Relaxed structures: Mg2C2O3Se3

In Mg2C2O3Se3, one O atom in 9 (3-fold site) was replaced by N, F or P. All runs used one cell of 30 atoms, in which the atoms and the lattice relaxed.

N substituting for O (3-fold site) in Mg2C2O3Se3 (C2), 1 in 9, relaxed in PBE (VASP):
30
Lattice="0 -8.5993 0 2.5341 4.2996 6.749 -9.2905 0 3.7624" pbc="T T T"
Se -0.073 -3.865 0.129
C 0.034 -1.835 0.173
O -1.013 -1.21 0.453
Mg -2.761 -0.867 1.228
Se -3.027 -3.571 1.474
O -4.664 -1.448 1.923
O -0.685 -5.748 2.835
C -0.656 -7.047 2.89
Se -2.322 0.729 3.284
Mg -2.588 -5.167 3.53
O -8.143 -1.323 3.7
O -4.336 -5.509 4.305
C -5.383 -6.134 4.585
Se -5.276 0.435 4.629
Mg 1.444 -0.752 4.716
O -6.496 -5.622 4.82
O -0.346 -1.326 5.383
Se -1.407 -3.93 5.753
C -1.407 -1.87 5.753
Mg -8.068 -5.121 5.87
O -2.468 -1.326 6.124
Se -8.285 0.736 6.359
Mg -4.259 -0.752 6.791
Se -4.544 -3.924 7.14
C -6.053 -2.723 7.635
N -6.053 -1.469 7.635
Se -7.562 -3.924 8.129
C -2.159 1.552 8.617
Se -3.82 0.736 8.91
Mg -4.038 3.478 9.4

F substituting for O (3-fold site) in Mg2C2O3Se3 (C2), 1 in 9, spin-polarized, relaxed in PBE (VASP):
30
Lattice="0 -7.9382 0 2.591 3.9691 6.8836 -9.8758 0 3.9768" pbc="T T T"
Se -3.3 -3.429 1.598
C -4.932 -2.526 1.989
O -4.89 -1.253 2.05
Se 0.893 0.614 2.633
O -0.83 -5.222 2.896
Mg -6.965 -0.757 2.901
C -0.788 -6.495 2.957
Se -2.42 0.54 3.347
O -8.79 -1.051 3.648
Mg -2.879 -4.816 3.823
C -9.844 -1.646 3.964
O -4.68 -5.089 4.583
Mg 1.244 -0.811 4.848
C -5.752 -5.615 4.958
Se -5.815 0.287 5.06
O -6.806 -5.02 5.275
O -0.489 -1.183 5.636
Se -1.565 -3.779 5.915
C -1.565 -1.759 5.915
Mg -8.631 -4.726 6.021
O -2.64 -1.183 6.193
Mg -4.373 -0.811 6.982
O 1.551 2.849 7.246
Se -4.786 -3.369 7.574
C -6.502 -2.723 7.903
F -6.502 -1.218 7.903
Mg -0.25 3.122 8.006
Se -8.219 -3.369 8.233
Se -4.022 0.614 9.196
Se -7.19 0.287 10.746

P substituting for O (3-fold site) in Mg2C2O3Se3 (C2), 1 in 9, spin-polarized, relaxed in PBE (VASP):
30
Lattice="0 -7.7087 0 2.5024 3.8543 7.0088 -10.4676 0 4.4121" pbc="T T T"
C -0.111 -1.771 0.098
Se -0.273 -3.769 0.314
Se -3.46 -3.361 1.868
Se 0.605 0.654 2.774
C -1.078 -6.2 3.188
O -1.14 -4.97 3.383
Mg -7.745 -0.883 3.356
Se -2.684 0.493 3.41
Mg -3.196 -4.681 4.128
O -9.46 -1.305 4.168
O -4.994 -4.958 4.96
Se -5.871 0.085 4.963
Mg 0.991 -0.79 5.068
C -6.033 -5.626 5.18
O -7.152 -5.159 5.522
O -0.753 -1.053 5.836
Se -1.821 -3.622 6.143
C -1.821 -1.643 6.143
Mg -8.867 -4.738 6.334
O -2.889 -1.053 6.45
Mg -4.633 -0.79 7.218
O 1.352 2.751 7.327
Se -5.376 -3.244 8.172
Mg -0.446 3.028 8.159
C -7.055 -2.353 8.349
P -7.055 -0.656 8.349
Se -8.734 -3.244 8.527
O -2.502 2.739 8.903
C -2.564 1.508 9.099
Se -4.247 0.654 9.513
